Relaxed structures: Pb2SeTe

In Pb2SeTe, one Se atom in 7 was replaced by Cl, As or I. All runs used one cell of 28 atoms, in which the atoms and the lattice relaxed.

Cl substituting for Se in Pb2SeTe (R-3m), 1 in 7, relaxed in PBEsol:
{"group": "R-3", "cell": {"a": 11.77, "c": 21.798}, "sites": [["Cl", "3a", 0, 0, 0], ["Pb", "6c", 0, 0, 0.2567], ["Pb", "18f", 0.0468, 0.81, 0.411], ["Pb", "18f", 0.0522, 0.8029, 0.9206], ["Se", "18f", 0.0482, 0.8095, 0.6663], ["Te", "3b", 0, 0, 0.5], ["Te", "18f", 0.047, 0.8097, 0.1668]]}

As substituting for Se in Pb2SeTe (R-3m), 1 in 7, relaxed in PBEsol:
{"group": "R-3", "cell": {"a": 11.68, "c": 21.792}, "sites": [["As", "3a", 0, 0, 0], ["Pb", "6c", 0, 0, 0.2551], ["Pb", "18f", 0.0432, 0.8145, 0.9235], ["Pb", "18f", 0.049, 0.8098, 0.4113], ["Se", "18f", 0.0471, 0.8093, 0.6668], ["Te", "3b", 0, 0, 0.5], ["Te", "18f", 0.0477, 0.8094, 0.1668]]}

I substituting for Se in Pb2SeTe (R-3m), 1 in 7, relaxed in PBEsol:
{"group": "R-3", "cell": {"a": 11.834, "c": 21.895}, "sites": [["I", "3b", 0, 0, 0.5], ["Pb", "6c", 0, 0, 0.2432], ["Pb", "18f", 0.0451, 0.2362, 0.9116], ["Pb", "18f", 0.0579, 0.263, 0.4187], ["Se", "18f", 0.0453, 0.2364, 0.1661], ["Te", "3a", 0, 0, 0], ["Te", "18f", 0.0525, 0.2352, 0.6641]]}
